Relaxed structures: B2NP

Biaxial strain was applied to B2NP in the (001) plane. Positive strain is tensile. Indices refer to the conventional cell of the ordered crystal (Cm). The atoms and the rest of the lattice relaxed, so that the only stress is the imposed one.

B2NP (Cm), -1.5% biaxial strain in the (001) plane, relaxed in PBEsol (VASP):
{"group": "Cm", "cell": {"a": 10.563, "b": 2.831, "c": 6.996, "beta": 105.91}, "sites": [["B", "2a", 0.0556, 0.5, 0.1049], ["B", "2a", 0.1194, 0.5, 0.7654], ["B", "2a", 0.2046, 0, 0.4156], ["B", "2a", 0.2712, 0, 0.0365], ["B", "2a", 0.389, 0.5, 0.8128], ["B", "2a", 0.4666, 0.5, 0.3709], ["N", "2a", 0.0702, 0, 0.2401], ["N", "2a", 0.1796, 0.5, 0.9922], ["N", "2a", 0.3999, 0, 0.9419], ["P", "2a", 0.0136, 0, 0.6636], ["P", "2a", 0.2292, 0.5, 0.5963], ["P", "2a", 0.3509, 0, 0.3098]]}

B2NP (Cm), -0.75% biaxial strain in the (001) plane, relaxed in PBEsol (VASP):
{"group": "Cm", "cell": {"a": 10.644, "b": 2.852, "c": 6.976, "beta": 105.98}, "sites": [["B", "2a", 0.0557, 0.5, 0.105], ["B", "2a", 0.119, 0.5, 0.7649], ["B", "2a", 0.2048, 0, 0.4157], ["B", "2a", 0.2713, 0, 0.0364], ["B", "2a", 0.389, 0.5, 0.8121], ["B", "2a", 0.4661, 0.5, 0.3704], ["N", "2a", 0.0703, 0, 0.2406], ["N", "2a", 0.1798, 0.5, 0.9924], ["N", "2a", 0.3999, 0, 0.9417], ["P", "2a", 0.0139, 0, 0.664], ["P", "2a", 0.2292, 0.5, 0.5965], ["P", "2a", 0.3511, 0, 0.3103]]}

B2NP (Cm), +0.75% biaxial strain in the (001) plane, relaxed in PBEsol (VASP):
{"group": "Cm", "cell": {"a": 10.805, "b": 2.895, "c": 6.941, "beta": 106.13}, "sites": [["B", "2a", 0.0558, 0.5, 0.1053], ["B", "2a", 0.1183, 0.5, 0.7639], ["B", "2a", 0.205, 0, 0.4161], ["B", "2a", 0.2715, 0, 0.0361], ["B", "2a", 0.3888, 0.5, 0.8108], ["B", "2a", 0.4652, 0.5, 0.3696], ["N", "2a", 0.0703, 0, 0.2415], ["N", "2a", 0.1799, 0.5, 0.9928], ["N", "2a", 0.4, 0, 0.9412], ["P", "2a", 0.0145, 0, 0.6648], ["P", "2a", 0.2293, 0.5, 0.5968], ["P", "2a", 0.3515, 0, 0.3111]]}

B2NP (Cm), +1.5% biaxial strain in the (001) plane, relaxed in PBEsol (VASP):
{"group": "Cm", "cell": {"a": 10.885, "b": 2.917, "c": 6.924, "beta": 106.21}, "sites": [["B", "2a", 0.0558, 0.5, 0.1054], ["B", "2a", 0.118, 0.5, 0.7635], ["B", "2a", 0.2051, 0, 0.4163], ["B", "2a", 0.2717, 0, 0.0361], ["B", "2a", 0.3887, 0.5, 0.8101], ["B", "2a", 0.4647, 0.5, 0.3693], ["N", "2a", 0.0703, 0, 0.2419], ["N", "2a", 0.18, 0.5, 0.993], ["N", "2a", 0.4, 0, 0.9409], ["P", "2a", 0.0148, 0, 0.6653], ["P", "2a", 0.2293, 0.5, 0.5968], ["P", "2a", 0.3517, 0, 0.3116]]}

B2NP (Cm), +1.5% biaxial strain in the (001) plane, other dimensions held, relaxed in PBEsol (VASP):
{"group": "Cm", "cell": {"a": 10.885, "b": 2.917, "c": 6.967, "beta": 106.28}, "sites": [["B", "2a", 0.0555, 0.5, 0.1054], ["B", "2a", 0.1182, 0.5, 0.7635], ["B", "2a", 0.2051, 0, 0.4165], ["B", "2a", 0.2717, 0, 0.0361], ["B", "2a", 0.3889, 0.5, 0.8102], ["B", "2a", 0.4647, 0.5, 0.3695], ["N", "2a", 0.0703, 0, 0.2422], ["N", "2a", 0.18, 0.5, 0.9923], ["N", "2a", 0.4002, 0, 0.9411], ["P", "2a", 0.0147, 0, 0.6652], ["P", "2a", 0.2293, 0.5, 0.5968], ["P", "2a", 0.3515, 0, 0.311]]}
